Relaxed structures: PbSiGe2

Superlattices of PbSiGe2 and PbSiSn2 were built with (10-10) interfaces. Each has n planes of Ge and then n of Sn, and n was varied. Indices refer to the conventional cell of the ordered crystal (R3m). On the cubic axes of the simpler crystal in which Si and Pb aren't told apart, (10-10) is of the type {211}. Each stands free: its atoms and lattice relaxed, so the two kinds of layer share one in-plane lattice. The two pure crystals are given unstrained, in the same structure.

PbSiSnGe (Pm), 2 + 2 superlattice, relaxed in PBEsol (VASP):
{"group": "Pm", "cell": {"a": 8.779, "b": 4.297, "c": 12.274, "beta": 91.17}, "sites": [["Ge", "1a", 0.7278, 0, 0.8867], ["Ge", "1a", 0.7511, 0, 0.3674], ["Ge", "1b", 0.4848, 0.5, 0.6338], ["Ge", "1b", 0.5306, 0.5, 0.1182], ["Pb", "1a", 0.5077, 0, 0.5053], ["Pb", "1a", 0.9989, 0, 0.9885], ["Pb", "1b", 0.2701, 0.5, 0.2364], ["Pb", "1b", 0.739, 0.5, 0.7572], ["Si", "1a", 0.5197, 0, 0.0093], ["Si", "1a", 0.9789, 0, 0.4906], ["Si", "1b", 0.2612, 0.5, 0.7416], ["Si", "1b", 0.7392, 0.5, 0.2587], ["Sn", "1a", 0.2296, 0, 0.3838], ["Sn", "1a", 0.2802, 0, 0.8678], ["Sn", "1b", 0.0042, 0.5, 0.6168], ["Sn", "1b", 0.9768, 0.5, 0.1379]]}

PbSiSn2 (R3m), relaxed in PBEsol (VASP):
{"group": "R3m", "cell": {"a": 4.462, "c": 22.37}, "sites": [["Pb", "3a", 0, 0, 0.9978], ["Si", "3a", 0, 0, 0.5001], ["Sn", "3a", 0, 0, 0.3843], ["Sn", "3a", 0, 0, 0.8678]]}
